Computed properties of Li8SrCaB4O12 (P2/m)

This crystal was built from Li4CaB2O6 (Pnnm) by replacing 50% of the Ca by Sr in an ordered pattern.

How was it computed?
VASP relaxed the cell in PBE, with PBE PAW potentials (Li_sv, B, O, Ca_sv, Sr_sv), a 520 eV cutoff, Gaussian smearing of 0.02 eV. That geometry also served for the hybrid HSE06@PBE (GPAW). A copy was also relaxed with the machine-learned potential MACE-MPA-0+D3(BJ).

Computing times, on virtual CPUs of a shared server
Method | k-points | One run
PBE (VASP) | 3×2×6 | not given
r2SCAN (VASP) | 3×2×6 | not given
HSE06@PBE (GPAW) | 2×1×3 | 3.3 min on 4 CPUs
MACE-MPA-0+D3(BJ) | n/a | under 1 s on 1 CPU
One run is the wall time to compute the 26-atom cell from scratch, at fixed geometry with those k-points, plus any analysis of its bands, orbitals and charges, which differs between methods.

Where are the atoms?
data_Li8SrCaB4O12
_symmetry_space_group_name_H-M 'P2/m'
_symmetry_Int_Tables_number 10
_cell_length_a 8.386
_cell_length_b 3.551
_cell_length_c 9.254
_cell_angle_alpha 90
_cell_angle_beta 91.28
_cell_angle_gamma 90
loop_
_atom_site_label
_atom_site_fract_x
_atom_site_fract_y
_atom_site_fract_z
Li1 0.5144 0 0.1891
Li2 0.0095 0.5 0.3001
Li3 0.69 0.5 0.0364
Li4 0.1631 0 0.4563
B1 0.2624 0.5 0.2147
B2 0.2264 0 0.7175
O1 0.232 0.5 0.3619
O2 0.7458 0 0.1326
O3 0.4153 0.5 0.1602
O4 0.0731 0 0.6572
O5 0.3566 0 0.6274
O6 0.1312 0.5 0.1174
Sr1 0.5 0.5 0.5
Ca1 0 0 0

What is known of its stability?
At 0 K, MACE-MPA-0+D3(BJ) finds no imaginary vibration in a supercell of 52 atoms.

What does the calculation predict?
Property | PBE | HSE06@PBE | MACE-MPA-0+D3(BJ)
Band gap (eV) | 4.58 | 6.25 | n/a
Formation energy (eV/atom) | −2.464 | n/a | −2.640
Volume per atom (Å³) | 10.60 | n/a | 10.32
Bulk modulus (GPa) | n/a | n/a | 81

In PBE the gap is direct; the valence edge is mainly O p.